Relaxed structures: GaAl3N4

Biaxial strain was applied to GaAl3N4 in the (0001) plane. Positive strain is tensile. Indices refer to the conventional cell of the ordered crystal (R3m). On the cubic axes of the simpler crystal in which Al and Ga aren't told apart, (0001) is of the type {111}. The atoms and the rest of the lattice relaxed, so that the only stress is the imposed one.

GaAl3N4 (R3m), relaxed in BEEF-vdW (VASP):
{"group": "R3m", "cell": {"a": 3.142, "c": 30.799}, "sites": [["Al", "3a", 0, 0, 0.2489], ["Al", "3a", 0, 0, 0.5], ["Al", "3a", 0, 0, 0.751], ["Ga", "3a", 0, 0, 0.0001], ["N", "3a", 0, 0, 0.0646], ["N", "3a", 0, 0, 0.3104], ["N", "3a", 0, 0, 0.562], ["N", "3a", 0, 0, 0.813]]}

GaAl3N4 (R3m), -2% biaxial strain in the (0001) plane, relaxed in r2SCAN (VASP):
{"group": "R3m", "cell": {"a": 3.05, "c": 30.734}, "sites": [["Al", "3a", 0, 0, 0.2493], ["Al", "3a", 0, 0, 0.5003], ["Al", "3a", 0, 0, 0.7512], ["Ga", "3a", 0, 0, 0.0006], ["N", "3a", 0, 0, 0.0641], ["N", "3a", 0, 0, 0.3102], ["N", "3a", 0, 0, 0.5617], ["N", "3a", 0, 0, 0.8126]]}

GaAl3N4 (R3m), -2% biaxial strain in the (0001) plane, relaxed in PBEsol (Quantum ESPRESSO):
{"group": "R3m", "cell": {"a": 3.054, "c": 30.781}, "sites": [["Al", "3a", 0, 0, 0.2494], ["Al", "3a", 0, 0, 0.5003], ["Al", "3a", 0, 0, 0.7511], ["Ga", "3a", 0, 0, 0.0006], ["N", "3a", 0, 0, 0.0639], ["N", "3a", 0, 0, 0.3104], ["N", "3a", 0, 0, 0.5617], ["N", "3a", 0, 0, 0.8126]]}

GaAl3N4 (R3m), -2% biaxial strain in the (0001) plane, relaxed in BEEF-vdW (VASP):
{"group": "R3m", "cell": {"a": 3.079, "c": 31.017}, "sites": [["Al", "3a", 0, 0, 0.2491], ["Al", "3a", 0, 0, 0.5003], ["Al", "3a", 0, 0, 0.7513], ["Ga", "3a", 0, 0, 0.0006], ["N", "3a", 0, 0, 0.0643], ["N", "3a", 0, 0, 0.3101], ["N", "3a", 0, 0, 0.5616], ["N", "3a", 0, 0, 0.8127]]}

GaAl3N4 (R3m), -1% biaxial strain in the (0001) plane, relaxed in r2SCAN (VASP):
{"group": "R3m", "cell": {"a": 3.081, "c": 30.62}, "sites": [["Al", "3a", 0, 0, 0.2491], ["Al", "3a", 0, 0, 0.5002], ["Al", "3a", 0, 0, 0.7511], ["Ga", "3a", 0, 0, 0.0003], ["N", "3a", 0, 0, 0.0642], ["N", "3a", 0, 0, 0.3104], ["N", "3a", 0, 0, 0.5619], ["N", "3a", 0, 0, 0.8128]]}

GaAl3N4 (R3m), -1% biaxial strain in the (0001) plane, relaxed in PBEsol (Quantum ESPRESSO):
{"group": "R3m", "cell": {"a": 3.085, "c": 30.658}, "sites": [["Al", "3a", 0, 0, 0.249], ["Al", "3a", 0, 0, 0.4998], ["Al", "3a", 0, 0, 0.7508], ["Ga", "3a", 0, 0, 0.9996], ["N", "3a", 0, 0, 0.1873], ["N", "3a", 0, 0, 0.4381], ["N", "3a", 0, 0, 0.6894], ["N", "3a", 0, 0, 0.936]]}

GaAl3N4 (R3m), -1% biaxial strain in the (0001) plane, relaxed in BEEF-vdW (VASP):
{"group": "R3m", "cell": {"a": 3.11, "c": 30.907}, "sites": [["Al", "3a", 0, 0, 0.2488], ["Al", "3a", 0, 0, 0.4998], ["Al", "3a", 0, 0, 0.751], ["Ga", "3a", 0, 0, 0.9997], ["N", "3a", 0, 0, 0.1872], ["N", "3a", 0, 0, 0.4382], ["N", "3a", 0, 0, 0.6897], ["N", "3a", 0, 0, 0.9356]]}

GaAl3N4 (R3m), +1% biaxial strain in the (0001) plane, relaxed in r2SCAN (VASP):
{"group": "R3m", "cell": {"a": 3.144, "c": 30.396}, "sites": [["Al", "3a", 0, 0, 0.2489], ["Al", "3a", 0, 0, 0.4999], ["Al", "3a", 0, 0, 0.7507], ["Ga", "3a", 0, 0, 0.9999], ["N", "3a", 0, 0, 0.0645], ["N", "3a", 0, 0, 0.3108], ["N", "3a", 0, 0, 0.5622], ["N", "3a", 0, 0, 0.8131]]}

GaAl3N4 (R3m), +1% biaxial strain in the (0001) plane, relaxed in PBEsol (Quantum ESPRESSO):
{"group": "R3m", "cell": {"a": 3.148, "c": 30.422}, "sites": [["Al", "3a", 0, 0, 0.2494], ["Al", "3a", 0, 0, 0.5001], ["Al", "3a", 0, 0, 0.7511], ["Ga", "3a", 0, 0, 0.0001], ["N", "3a", 0, 0, 0.1869], ["N", "3a", 0, 0, 0.4377], ["N", "3a", 0, 0, 0.689], ["N", "3a", 0, 0, 0.9357]]}

GaAl3N4 (R3m), +1% biaxial strain in the (0001) plane, relaxed in BEEF-vdW (VASP):
{"group": "R3m", "cell": {"a": 3.173, "c": 30.692}, "sites": [["Al", "3a", 0, 0, 0.2487], ["Al", "3a", 0, 0, 0.4999], ["Al", "3a", 0, 0, 0.7509], ["Ga", "3a", 0, 0, 0.9999], ["N", "3a", 0, 0, 0.0647], ["N", "3a", 0, 0, 0.3106], ["N", "3a", 0, 0, 0.5621], ["N", "3a", 0, 0, 0.8131]]}

GaAl3N4 (R3m), +2% biaxial strain in the (0001) plane, relaxed in r2SCAN (VASP):
{"group": "R3m", "cell": {"a": 3.175, "c": 30.289}, "sites": [["Al", "3a", 0, 0, 0.2488], ["Al", "3a", 0, 0, 0.4998], ["Al", "3a", 0, 0, 0.7506], ["Ga", "3a", 0, 0, 0.9997], ["N", "3a", 0, 0, 0.0646], ["N", "3a", 0, 0, 0.311], ["N", "3a", 0, 0, 0.5624], ["N", "3a", 0, 0, 0.8132]]}

GaAl3N4 (R3m), +2% biaxial strain in the (0001) plane, relaxed in PBEsol (Quantum ESPRESSO):
{"group": "R3m", "cell": {"a": 3.179, "c": 30.308}, "sites": [["Al", "3a", 0, 0, 0.2495], ["Al", "3a", 0, 0, 0.5003], ["Al", "3a", 0, 0, 0.7512], ["Ga", "3a", 0, 0, 0.0003], ["N", "3a", 0, 0, 0.1868], ["N", "3a", 0, 0, 0.4375], ["N", "3a", 0, 0, 0.6888], ["N", "3a", 0, 0, 0.9356]]}

GaAl3N4 (R3m), +2% biaxial strain in the (0001) plane, relaxed in BEEF-vdW (VASP):
{"group": "R3m", "cell": {"a": 3.204, "c": 30.589}, "sites": [["Al", "3a", 0, 0, 0.2486], ["Al", "3a", 0, 0, 0.4998], ["Al", "3a", 0, 0, 0.7507], ["Ga", "3a", 0, 0, 0.9998], ["N", "3a", 0, 0, 0.0648], ["N", "3a", 0, 0, 0.3108], ["N", "3a", 0, 0, 0.5623], ["N", "3a", 0, 0, 0.8132]]}

GaAl3N4 (R3m), +2% biaxial strain in the (0001) plane, other dimensions held, relaxed in r2SCAN (VASP):
{"group": "R3m", "cell": {"a": 3.175, "c": 30.506}, "sites": [["Al", "3a", 0, 0, 0.2489], ["Al", "3a", 0, 0, 0.4999], ["Al", "3a", 0, 0, 0.7507], ["Ga", "3a", 0, 0, 0.9998], ["N", "3a", 0, 0, 0.0645], ["N", "3a", 0, 0, 0.3109], ["N", "3a", 0, 0, 0.5623], ["N", "3a", 0, 0, 0.8131]]}

GaAl3N4 (R3m), +2% biaxial strain in the (0001) plane, other dimensions held, relaxed in PBEsol (Quantum ESPRESSO):
{"group": "R3m", "cell": {"a": 3.179, "c": 30.539}, "sites": [["Al", "3a", 0, 0, 0.2495], ["Al", "3a", 0, 0, 0.5002], ["Al", "3a", 0, 0, 0.7511], ["Ga", "3a", 0, 0, 0.0002], ["N", "3a", 0, 0, 0.1869], ["N", "3a", 0, 0, 0.4376], ["N", "3a", 0, 0, 0.6889], ["N", "3a", 0, 0, 0.9357]]}

GaAl3N4 (R3m), +2% biaxial strain in the (0001) plane, other dimensions held, relaxed in BEEF-vdW (VASP):
{"group": "R3m", "cell": {"a": 3.204, "c": 30.799}, "sites": [["Al", "3a", 0, 0, 0.2487], ["Al", "3a", 0, 0, 0.4999], ["Al", "3a", 0, 0, 0.7508], ["Ga", "3a", 0, 0, 0.9999], ["N", "3a", 0, 0, 0.0647], ["N", "3a", 0, 0, 0.3107], ["N", "3a", 0, 0, 0.5622], ["N", "3a", 0, 0, 0.8132]]}
